Computed properties of Fe5CoRhPd3 (P4mm)

This crystal was derived from Fe5Co2Ni3 (P4/mmm; itself made from NiFe by substitution) by replacing Ni by Pd, then replacing 50% of the Co by Rh in an ordered pattern.

Method
Structure relaxed by PBE in a DFT program. Also run on that structure: r2SCAN+rVV10. Relaxed separately: the machine-learned potential PET-OMat-S.

Computing times, on virtual CPUs of a shared Intel Xeon (Granite Rapids) server
Method | k-points | One run
PBE | 12×12×2 | 2.1 min on 6 CPUs
r2SCAN+rVV10 | 12×12×2 | 3.2 min on 4 CPUs
PET-OMat-S | n/a | under 1 s on 1 CPU
One run is the wall time to compute the 10-atom cell from scratch, at fixed geometry with those k-points, plus any analysis of its bands, orbitals and charges, which differs between methods.

The density of states is a broadened average over interpolated bands, and can be 20% or more from the value at the Fermi level itself. Bulk Fe5CoRhPd3 was computed with parallel spins. At its relaxed geometry under PBE, the lower of two antiparallel starts ends within 15 meV per magnetic atom, so the true order is left open.

Structure
The crystal is tetragonal, P4mm (No. 99), with a = 2.733 Å, c = 17.842 Å. Its sites are Fe 1a (0, 0, 0.7040), 1a (0, 0, 0.9037), 1a (0, 0, 0.1139), 1a (0, 0, 0.2842), 1a (0, 0, 0.4942); Rh 1b (1/2, 1/2, 0.8040); Co 1b (1/2, 1/2, 0.1992); Pd 1b (1/2, 1/2, 0.0096), 1b (1/2, 1/2, 0.3889), 1b (1/2, 1/2, 0.5985).

Stability
At 0 K, PET-OMat-S finds no imaginary vibration at the zone centre.

Properties
Property | PBE | PET-OMat-S | r2SCAN+rVV10
Formation energy (eV/atom) | −0.031 | −0.035 | n/a
Spin moment per atom (μB) | 1.79 | n/a | 1.95
Volume per atom (Å³) | 13.32 | 13.25 | n/a
Bulk modulus (GPa) | n/a | 152 | n/a
Density of states within 0.4 eV of E_F (states/eV per atom) | 0.95 | n/a | 0.67

It has no band gap in PBE, and the states at the Fermi level are mainly Fe d.